Relaxed structures: NO2

In NO2, every N atom was replaced by P or As. Each began in the structure of NO2, and the atoms and the lattice relaxed within its symmetry.

NO2 (Im-3), relaxed in LDA (GPAW):
{"group": "Im-3", "cell": {"a": 7.395}, "sites": [["N", "12d", 0, 0, 0.3811], ["O", "24g", 0, 0.3199, 0.1479]]}

PO2 (Im-3), relaxed in r2SCAN+D3(BJ) (VASP):
{"group": "Im-3", "cell": {"a": 8.008}, "sites": [["O", "24g", 0, 0.2993, 0.1696], ["P", "12d", 0, 0, 0.363]]}

PO2 (Im-3), relaxed in rev-vdW-DF2 (VASP):
{"group": "Im-3", "cell": {"a": 8.101}, "sites": [["O", "24g", 0, 0.2993, 0.1696], ["P", "12d", 0, 0, 0.3627]]}

AsO2 (Im-3m), relaxed in r2SCAN+D3(BJ) (VASP):
{"group": "Im-3m", "cell": {"a": 7.358}, "sites": [["As", "12e", 0, 0, 0.3071], ["O", "24h", 0, 0.2386, 0.2386]]}

AsO2 (Im-3m), relaxed in rev-vdW-DF2 (VASP):
{"group": "Im-3m", "cell": {"a": 7.523}, "sites": [["As", "12e", 0, 0, 0.3066], ["O", "24h", 0, 0.2377, 0.2377]]}

AsO2 (Im-3m), relaxed in LDA (GPAW):
{"group": "Im-3m", "cell": {"a": 7.356}, "sites": [["As", "12e", 0, 0, 0.3091], ["O", "24h", 0, 0.2397, 0.2397]]}
